Relaxed structures: Rb2CaZn2S4

Films of Rb2CaZn2S4 with (010) faces were cut to different thicknesses. Each has the bulk's composition, and bare surfaces. Indices refer to the conventional cell of the ordered crystal (C2/m). The in-plane lattice was held at the bulk's, and all atoms relaxed.

The (010) surface of Rb2CaZn2S4 (C2/m), 4.0 Å film, relaxed in HSE06:
18
Lattice="14.8292 0.0212 0 -1.4515 7.6963 0 0 0 14.9783" pbc="T T F"
Rb 12.061 2.453 5.476
Rb 1.317 5.263 5.475
S 0.427 2.144 5.567
S 12.954 5.57 5.572
Zn 2.336 2.095 6.621
Zn 11.043 5.621 6.623
S 3.959 3.675 7.043
S 9.419 4.043 7.045
Ca 0.001 0 7.1
S 2.73 0.184 7.935
Ca 6.688 3.86 7.878
S 10.648 7.534 7.934
Zn 4.353 1.764 8.358
Zn 9.023 5.956 8.355
S 6.262 1.716 9.411
S 7.113 6.007 9.406
Rb 9.457 1.428 9.503
Rb 3.92 6.293 9.503

The (010) surface of Rb2CaZn2S4 (C2/m), 4.0 Å film, relaxed in PBEsol:
18
Lattice="14.5715 0.0006 0 -1.4368 7.5743 0 0 0 14.9783" pbc="T T F"
Rb 11.822 2.382 5.503
Rb 1.315 5.19 5.502
S 0.406 2.118 5.572
S 12.733 5.45 5.581
Zn 2.286 2.054 6.644
Zn 10.851 5.518 6.648
S 3.88 3.637 7.045
S 9.253 3.937 7.047
Ca 0.001 0 7.111
S 2.687 0.151 7.933
Ca 6.566 3.788 7.867
S 10.448 7.426 7.931
Zn 4.281 1.734 8.335
Zn 8.851 5.845 8.33
S 6.162 1.67 9.406
S 6.968 5.913 9.397
Rb 9.317 1.407 9.475
Rb 3.816 6.173 9.476

The (010) surface of Rb2CaZn2S4 (C2/m), 4.0 Å film, relaxed in r2SCAN:
18
Lattice="14.7307 0.0058 0 -1.4498 7.6741 0 0 0 14.9783" pbc="T T F"
Rb 11.948 2.415 5.466
Rb 1.332 5.267 5.466
S 0.417 2.147 5.58
S 12.861 5.537 5.577
Zn 2.308 2.091 6.642
Zn 10.972 5.591 6.64
S 3.921 3.665 7.048
S 9.36 4.016 7.047
Ca 0 0.001 7.112
S 2.72 0.176 7.93
Ca 6.641 3.84 7.866
S 10.561 7.504 7.931
Zn 4.332 1.75 8.337
Zn 8.95 5.93 8.339
S 6.223 1.694 9.398
S 7.06 5.984 9.402
Rb 9.423 1.432 9.513
Rb 3.859 6.247 9.512

The (010) surface of Rb2CaZn2S4 (C2/m), 5.9 Å film, relaxed in HSE06:
27
Lattice="14.8292 0.0212 0 -1.4515 7.6963 0 0 0 16.9556" pbc="T T F"
Rb 9.659 1.012 6.39
S 4.068 3.285 6.401
S 9.28 4.473 6.368
Rb 3.751 6.762 6.403
S 0.124 1.98 6.477
S 13.245 5.73 6.479
Zn 2.237 1.923 6.718
Ca 6.678 3.873 6.721
Zn 11.131 5.798 6.71
Ca 0 0.001 8.478
S 3.137 0.367 8.476
S 6.932 1.814 8.458
Zn 4.611 2.229 8.481
Rb 12.619 3.093 8.496
Rb 0.758 4.626 8.46
Zn 8.766 5.489 8.474
S 6.445 5.905 8.498
S 10.241 7.351 8.48
Zn 2.246 1.921 10.246
Ca 6.7 3.846 10.234
Zn 11.14 5.796 10.238
S 0.133 1.988 10.476
S 13.254 5.738 10.478
Rb 9.626 0.956 10.552
S 4.098 3.245 10.588
S 9.31 4.433 10.554
Rb 3.718 6.707 10.565

The (010) surface of Rb2CaZn2S4 (C2/m), 5.9 Å film, relaxed in PBEsol:
27
Lattice="14.5715 0.0006 0 -1.4368 7.5743 0 0 0 16.9556" pbc="T T F"
Rb 9.484 0.889 6.421
S 3.972 3.246 6.407
S 9.16 4.33 6.407
S 0.066 1.96 6.481
S 13.063 5.613 6.481
Rb 3.697 6.711 6.451
Zn 2.162 1.892 6.749
Ca 6.566 3.789 6.739
Zn 10.969 5.682 6.754
Ca 0 0.001 8.478
S 3.045 0.359 8.477
S 6.784 1.745 8.474
Zn 4.489 2.235 8.477
Rb 12.365 3.028 8.489
Rb 0.77 4.548 8.467
Zn 8.645 5.341 8.479
S 6.351 5.831 8.481
S 10.089 7.217 8.479
Zn 2.166 1.894 10.202
Ca 6.569 3.787 10.217
Zn 10.972 5.684 10.207
Rb 9.438 0.865 10.504
S 0.072 1.962 10.475
S 3.975 3.246 10.548
S 9.163 4.33 10.549
S 13.069 5.616 10.475
Rb 3.651 6.687 10.535

The (010) surface of Rb2CaZn2S4 (C2/m), 5.9 Å film, relaxed in r2SCAN:
27
Lattice="14.7307 0.0058 0 -1.4498 7.6741 0 0 0 16.9556" pbc="T T F"
Rb 9.6 0.929 6.386
S 4.014 3.281 6.411
S 9.25 4.42 6.393
Rb 3.717 6.787 6.406
S 0.096 1.978 6.468
S 13.178 5.698 6.469
Zn 2.195 1.922 6.732
Ca 6.634 3.847 6.726
Zn 11.08 5.759 6.73
Ca 0 0.001 8.478
S 3.081 0.375 8.476
S 6.858 1.783 8.467
Zn 4.552 2.235 8.48
Rb 12.499 3.07 8.49
Rb 0.782 4.611 8.466
Zn 8.729 5.446 8.476
S 6.422 5.898 8.488
S 10.2 7.306 8.479
Zn 2.201 1.922 10.225
Ca 6.646 3.834 10.23
Zn 11.086 5.759 10.223
S 0.103 1.983 10.487
S 9.267 4.4 10.545
S 13.185 5.703 10.488
Rb 9.563 0.894 10.55
S 4.03 3.261 10.562
Rb 3.681 6.752 10.57

The (010) surface of Rb2CaZn2S4 (C2/m), 7.9 Å film, relaxed in HSE06:
36
Lattice="14.8292 0.0212 0 -1.4515 7.6963 0 0 0 18.9329" pbc="T T F"
S 0.168 2.003 6.306
S 13.209 5.715 6.306
S 3.99 3.467 6.5
S 9.387 4.251 6.5
Zn 2.286 1.94 6.67
Zn 11.091 5.779 6.67
Rb 9.361 0.813 6.767
Rb 4.013 6.905 6.766
Ca 6.689 3.86 6.863
Ca 0 0.001 8.115
Rb 12.479 3.062 8.055
Rb 0.898 4.657 8.055
S 3.007 0.4 8.43
S 10.371 7.319 8.429
Zn 4.491 2.352 8.55
Zn 8.887 5.367 8.55
S 6.733 1.829 8.557
S 6.645 5.89 8.558
Zn 2.198 1.508 10.383
S -0.044 2.031 10.376
S 13.422 5.687 10.375
Zn 11.18 6.211 10.383
S 3.682 3.46 10.503
S 9.696 4.259 10.504
Ca 6.689 3.859 10.818
Rb 9.039 0.819 10.878
Rb 4.339 6.899 10.878
Ca 0 0 12.07
Rb 12.157 3.069 12.166
Rb 1.224 4.651 12.167
Zn 4.402 1.92 12.263
Zn 8.975 5.799 12.263
S 2.698 0.393 12.433
S 10.679 7.326 12.433
S 6.52 1.857 12.627
S 6.857 5.862 12.627

The (010) surface of Rb2CaZn2S4 (C2/m), 7.9 Å film, relaxed in PBEsol:
36
Lattice="14.5715 0.0006 0 -1.4368 7.5743 0 0 0 18.9329" pbc="T T F"
S 0.103 1.985 6.386
S 13.032 5.592 6.386
S 3.889 3.404 6.509
S 9.246 4.172 6.51
Rb 9.239 0.767 6.73
Zn 2.206 1.891 6.744
Zn 10.928 5.685 6.743
Rb 3.893 6.809 6.728
Ca 6.567 3.788 6.844
Ca 0 0.001 8.189
Rb 12.224 3.022 8.178
Rb 0.91 4.554 8.179
S 2.95 0.366 8.469
S 6.631 1.77 8.522
Zn 4.41 2.313 8.535
Zn 8.724 5.263 8.535
S 6.504 5.806 8.522
S 10.184 7.21 8.469
Zn 2.157 1.476 10.398
S -0.063 2.018 10.411
S 13.198 5.557 10.411
Zn 10.978 6.1 10.398
S 3.617 3.423 10.464
S 9.518 4.153 10.464
Ca 6.567 3.788 10.744
Rb 8.914 0.767 10.755
Rb 4.221 6.809 10.754
Ca 0 0 12.089
Zn 4.361 1.897 12.189
Rb 11.9 3.023 12.203
Rb 1.237 4.554 12.205
Zn 8.773 5.679 12.19
S 2.678 0.385 12.424
S 10.456 7.192 12.423
S 6.465 1.804 12.547
S 6.67 5.772 12.547

The (010) surface of Rb2CaZn2S4 (C2/m), 7.9 Å film, relaxed in r2SCAN:
36
Lattice="14.7307 0.0058 0 -1.4498 7.6741 0 0 0 18.9329" pbc="T T F"
S 0.131 2.003 6.357
S 13.15 5.678 6.357
S 3.937 3.429 6.489
S 9.343 4.252 6.489
Rb 9.349 0.789 6.695
Zn 2.237 1.926 6.713
Zn 11.044 5.756 6.713
Rb 3.928 6.891 6.694
Ca 6.64 3.841 6.826
Ca 0 0.001 8.167
Rb 12.36 3.06 8.161
Rb 0.92 4.621 8.162
S 2.977 0.39 8.465
S 6.692 1.806 8.513
Zn 4.463 2.334 8.529
Zn 8.818 5.347 8.529
S 6.588 5.877 8.512
S 10.304 7.291 8.464
Zn 2.177 1.507 10.404
S -0.052 2.036 10.42
S 13.333 5.645 10.421
Zn 11.103 6.174 10.404
S 3.663 3.452 10.468
S 9.617 4.23 10.469
Rb 9.011 0.787 10.772
Ca 6.64 3.841 10.766
Rb 4.27 6.894 10.771
Ca 0 0 12.107
Zn 4.403 1.916 12.22
Rb 12.022 3.058 12.238
Rb 1.262 4.624 12.239
Zn 8.877 5.766 12.22
S 2.703 0.412 12.444
S 10.578 7.27 12.444
S 6.509 1.838 12.576
S 6.771 5.843 12.576
